Relaxed structures: Ge4SSe3

Biaxial strain was applied to Ge4SSe3 in the (001) plane. Positive strain is tensile. Indices refer to the conventional cell of the ordered crystal (Pm). The atoms and the rest of the lattice relaxed, so that the only stress is the imposed one.

Ge4SSe3 (Pm), +1% biaxial strain in the (001) plane, relaxed in rev-vdW-DF2 (VASP):
{"group": "Pm", "cell": {"a": 4.416, "b": 3.88, "c": 10.885, "beta": 90.32}, "sites": [["Ge", "1a", 0.6026, 0, 0.3678], ["Ge", "1a", 0.8909, 0, 0.8806], ["Ge", "1b", 0.1367, 0.5, 0.1206], ["Ge", "1b", 0.3853, 0.5, 0.6245], ["S", "1a", 0.4931, 0, 0.1487], ["Se", "1a", 0.9951, 0, 0.6475], ["Se", "1b", 0.5003, 0.5, 0.8585], ["Se", "1b", 0.9959, 0.5, 0.3517]]}

Ge4SSe3 (Pm), +2% biaxial strain in the (001) plane, relaxed in rev-vdW-DF2 (VASP):
{"group": "Pm", "cell": {"a": 4.46, "b": 3.919, "c": 10.838, "beta": 90.35}, "sites": [["Ge", "1a", 0.6041, 0, 0.3678], ["Ge", "1a", 0.8895, 0, 0.8812], ["Ge", "1b", 0.1379, 0.5, 0.1203], ["Ge", "1b", 0.3838, 0.5, 0.6242], ["S", "1a", 0.4885, 0, 0.1487], ["Se", "1a", 0.9997, 0, 0.6479], ["Se", "1b", 0.505, 0.5, 0.8584], ["Se", "1b", 0.9915, 0.5, 0.3514]]}

Ge4SSe3 (Pm), +2% biaxial strain in the (001) plane, other dimensions held, relaxed in rev-vdW-DF2 (VASP):
{"group": "Pm", "cell": {"a": 4.46, "b": 3.919, "c": 10.929, "beta": 90.34}, "sites": [["Ge", "1a", 0.6049, 0, 0.3663], ["Ge", "1a", 0.8888, 0, 0.8798], ["Ge", "1b", 0.1384, 0.5, 0.1213], ["Ge", "1b", 0.3834, 0.5, 0.6262], ["S", "1a", 0.4899, 0, 0.1489], ["Se", "1a", 0.9983, 0, 0.6483], ["Se", "1b", 0.5033, 0.5, 0.8585], ["Se", "1b", 0.9931, 0.5, 0.3508]]}
